Relaxed structures: InNiBi

Films of InNiBi with (110) faces were cut to different thicknesses. Each has the bulk's composition, and bare surfaces. The in-plane lattice was held at the bulk's, and all atoms relaxed.

InNiBi (F-43m), relaxed in PBEsol (VASP):
{"group": "F-43m", "cell": {"a": 6.343}, "sites": [["Bi", "4d", 0.25, 0.25, 0.75], ["In", "4c", 0.25, 0.25, 0.25], ["Ni", "4a", 0, 0, 0]]}

InNiBi (F-43m), relaxed in LDA (SIESTA):
{"group": "F-43m", "cell": {"a": 6.295}, "sites": [["Bi", "4d", 0.25, 0.25, 0.75], ["In", "4c", 0.25, 0.25, 0.25], ["Ni", "4a", 0, 0, 0]]}

The (110) surface of InNiBi (F-43m), 4.5 Å film, relaxed in r2SCAN (VASP):
6
Lattice="6.3846 0 0 0 4.5146 0 0 0 15.2425" pbc="T T F"
Bi 1.689 0 6.156
In 4.584 0 6.817
Ni 3.304 2.257 6.864
Ni 0.111 0 8.379
In 1.392 2.257 8.425
Bi 4.881 2.257 9.087

The (110) surface of InNiBi (F-43m), 4.5 Å film, relaxed in PBEsol (VASP):
6
Lattice="6.3428 0 0 0 4.485 0 0 0 15.2425" pbc="T T F"
Bi 1.664 0 6.198
In 4.583 0 6.77
Ni 3.267 2.243 6.836
Ni 0.095 0 8.407
In 1.412 2.243 8.472
Bi 4.836 2.243 9.044

The (110) surface of InNiBi (F-43m), 4.5 Å film, relaxed in LDA (SIESTA):
6
Lattice="6.2954 0 0 0 4.4516 0 0 0 15.2425" pbc="T T F"
Bi 1.644 0 6.187
In 4.551 0 6.77
Ni 3.249 2.226 6.86
Ni 0.101 0 8.382
In 1.403 2.226 8.473
Bi 4.792 2.226 9.056

The (110) surface of InNiBi (F-43m), 6.7 Å film, relaxed in r2SCAN (VASP):
9
Lattice="6.3846 0 0 0 4.5146 0 0 0 17.485" pbc="T T F"
Bi 1.589 0 6.327
In 4.751 0 6.512
Ni 3.156 2.257 6.731
Ni 0.128 0 8.743
In 1.561 2.257 8.743
Bi 4.857 2.257 8.743
Ni 3.156 2.257 10.754
In 4.751 0 10.973
Bi 1.589 0 11.158

The (110) surface of InNiBi (F-43m), 6.7 Å film, relaxed in PBEsol (VASP):
9
Lattice="6.3428 0 0 0 4.485 0 0 0 17.485" pbc="T T F"
Bi 1.583 0 6.359
In 4.718 0 6.514
Ni 3.138 2.243 6.732
Ni 0.115 0 8.743
In 1.555 2.243 8.743
Bi 4.822 2.243 8.743
Ni 3.138 2.243 10.753
In 4.718 0 10.971
Bi 1.583 0 11.126

The (110) surface of InNiBi (F-43m), 6.7 Å film, relaxed in LDA (SIESTA):
9
Lattice="6.2954 0 0 0 4.4516 0 0 0 17.485" pbc="T T F"
Bi 1.563 0 6.363
In 4.68 0 6.524
Ni 3.12 2.226 6.758
Ni 0.114 0 8.743
In 1.546 2.226 8.743
Bi 4.794 2.226 8.743
Ni 3.12 2.226 10.727
In 4.68 0 10.961
Bi 1.563 0 11.122

The (110) surface of InNiBi (F-43m), 9.0 Å film, relaxed in r2SCAN (VASP):
12
Lattice="6.3846 0 0 0 4.5146 0 0 0 19.7276" pbc="T T F"
Bi 1.569 0 6.434
In 4.734 0 6.382
Ni 3.148 2.257 6.71
In 1.587 2.257 8.745
Bi 4.859 2.257 8.701
Ni 0.064 0 8.831
Ni 3.256 2.257 10.897
Bi 1.666 0 11.027
In 4.78 0 10.983
Ni 6.341 0 13.018
In 1.542 2.257 13.345
Bi 4.761 2.257 13.293

The (110) surface of InNiBi (F-43m), 9.0 Å film, relaxed in PBEsol (VASP):
12
Lattice="6.3428 0 0 0 4.485 0 0 0 19.7276" pbc="T T F"
In 4.704 0 6.414
Bi 1.563 0 6.46
Ni 3.126 2.243 6.723
Bi 4.825 2.243 8.712
Ni 0.06 0 8.826
In 1.578 2.243 8.757
Ni 3.232 2.243 10.901
Bi 1.653 0 11.016
In 4.75 0 10.97
Ni 6.298 0 13.005
In 1.533 2.243 13.313
Bi 4.734 2.243 13.268

The (110) surface of InNiBi (F-43m), 9.0 Å film, relaxed in LDA (SIESTA):
12
Lattice="6.2954 0 0 0 4.4516 0 0 0 19.7276" pbc="T T F"
In 4.668 0 6.426
Bi 1.544 0 6.475
Ni 3.111 2.226 6.757
Bi 4.792 2.226 8.723
Ni 0.058 0 8.843
In 1.566 2.226 8.762
Ni 3.205 2.226 10.884
Bi 1.644 0 11.005
In 4.713 0 10.965
Ni 6.259 0 12.97
In 1.52 2.226 13.301
Bi 4.692 2.226 13.252

The (110) surface of InNiBi (F-43m), 11.2 Å film, relaxed in r2SCAN (VASP):
15
Lattice="6.3846 0 0 0 4.5146 0 0 0 21.9701" pbc="T T F"
Bi 1.559 0 6.364
In 4.728 0 6.44
Ni 3.144 2.257 6.714
In 1.562 2.257 8.708
Bi 4.826 2.257 8.74
Ni 0.065 0 8.783
Bi 1.662 0 10.985
In 4.844 0 10.985
Ni 3.226 2.257 10.985
Ni 0.065 0 13.187
Bi 4.826 2.257 13.23
In 1.562 2.257 13.262
Ni 3.144 2.257 15.256
In 4.728 0 15.53
Bi 1.559 0 15.606

The (110) surface of InNiBi (F-43m), 11.2 Å film, relaxed in PBEsol (VASP):
15
Lattice="6.3428 0 0 0 4.485 0 0 0 21.9701" pbc="T T F"
Bi 1.55 0 6.404
In 4.695 0 6.463
Ni 3.125 2.243 6.729
In 1.56 2.243 8.732
Ni 0.061 0 8.788
Bi 4.795 2.243 8.754
Bi 1.645 0 10.985
In 4.808 0 10.985
Ni 3.202 2.243 10.985
Ni 0.061 0 13.183
In 1.56 2.243 13.238
Bi 4.795 2.243 13.217
Ni 3.125 2.243 15.241
In 4.695 0 15.507
Bi 1.55 0 15.567

The (110) surface of InNiBi (F-43m), 11.2 Å film, relaxed in LDA (SIESTA):
15
Lattice="6.2954 0 0 0 4.4516 0 0 0 21.9701" pbc="T T F"
Bi 1.535 0 6.427
In 4.663 0 6.487
Ni 3.11 2.226 6.773
In 1.547 2.226 8.745
Ni 0.059 0 8.814
Bi 4.761 2.226 8.773
Bi 1.632 0 10.985
In 4.765 0 10.985
Ni 3.176 2.226 10.985
Ni 0.059 0 13.156
In 1.547 2.226 13.225
Bi 4.761 2.226 13.197
Ni 3.11 2.226 15.197
Bi 1.535 0 15.544
In 4.663 0 15.483
